Cubic TaIrTiAl from first principles

TaIrTiAl was built from NbIrCuAl (F-43m) by replacing Cu by Ti, then replacing Nb by Ta.

Method
Our DFT code relaxed the cell in r2SCAN, with our DFT code's soft PAW datasets, plane waves to 500 eV, Gaussian smearing of 0.1 eV. A copy was also relaxed with the hybrid HSE06 (our DFT code) and PBEsol (our DFT code).

Computing times, on virtual CPUs of a shared AMD EPYC server
Method | k-points | One run
r2SCAN (our DFT code) | 10×10×10 | 45 s on 1 CPU
r2SCAN (VASP) | 10×10×10 | not given
PBEsol (our DFT code) | 10×10×10 | 32 s on 1 CPU
r2SCAN+SOC (VASP) | 10×10×10 | not given
MS2 (VASP) | 10×10×10 | not given
OFR2 (VASP) | 10×10×10 | not given
HSE06 (our DFT code) | 8×8×8 | 75 s on 4 CPUs
HISS (our DFT code) | 8×8×8 | 80 s on 4 CPUs
RPA@PBEsol (VASP) | n/a | not given
PBEsol+DMFT (w2dynamics) | 16×16×16 | not given
One run is the wall time to compute the 4-atom cell from scratch, at fixed geometry with those k-points, plus any analysis of its bands, orbitals and charges, which differs between methods. The RPA's time for a cell covers about twenty starts of its program, on the primitive cell and several k-meshes, which count as one run. DMFT's k-points and times are for primitive cells, which can have fewer atoms, and one run covers its bands and all the iterations of its loop.

r2SCAN tends to overstate a metal's moments. HSE06 tends to make a metal's bands too wide and its moments too large, so a GGA is often nearer to measurement. Bulk TaIrTiAl was computed with parallel spins. At its relaxed geometry under PBEsol, the lower of two antiparallel starts ends about 40 meV per magnetic atom lower, so the moment, gap and stability given are not the ground state's. That test may not hold for r2SCAN, which finds much larger moments.

Structure
The crystal is cubic (F-43m). Its primitive cell in JSON:
{"lattice_angstrom": [[0.0, 3.1558, 3.1558], [3.1558, 0.0, 3.1558], [3.1558, 3.1558, 0.0]], "species": ["Al", "Ti", "Ta", "Ir"], "fractional": [[0.5, 0.5, 0.5], [0.25, 0.25, 0.25], [0.0, 0.0, 0.0], [0.75, 0.75, 0.75]]}

Properties
Property | r2SCAN | HSE06 | PBEsol
Formation energy (eV/atom) | −0.600 | −0.710 | −0.441
Spin moment per atom (μB) | 0.74 | 0.75 | 0.59
Volume per atom (Å³) | 15.71 | 15.59 | 15.39
Bulk modulus (GPa) | n/a | 204 | 197

It has no band gap in r2SCAN, and the states at the Fermi level are mainly Ti d and Ta d. It has none in HSE06 either. Dynamical mean-field theory (PBEsol+DMFT in w2dynamics; U = 3.7 eV and J = 0.57 eV on Ti d) describes the paramagnet at 600 K. Such results depend on U and J. The paramagnet is a bad metal, in which d electrons of Ti scatter too strongly to form quasiparticles, so it has no mass enhancement. It has unscreened d moments of up to 1.4 μB.

Stability
At 0 K, r2SCAN finds no imaginary vibration at the zone centre. The RPA's numerical error is about 5 meV per atom in a crystal with a clear gap and 15 in one without (40 in a magnetic metal), or at times three times that, so it doesn't resolve smaller differences. In RPA@PBEsol (VASP), at the r2SCAN geometry and so with some strain energy, this crystal's formation energy from the elements is −0.447 eV/atom.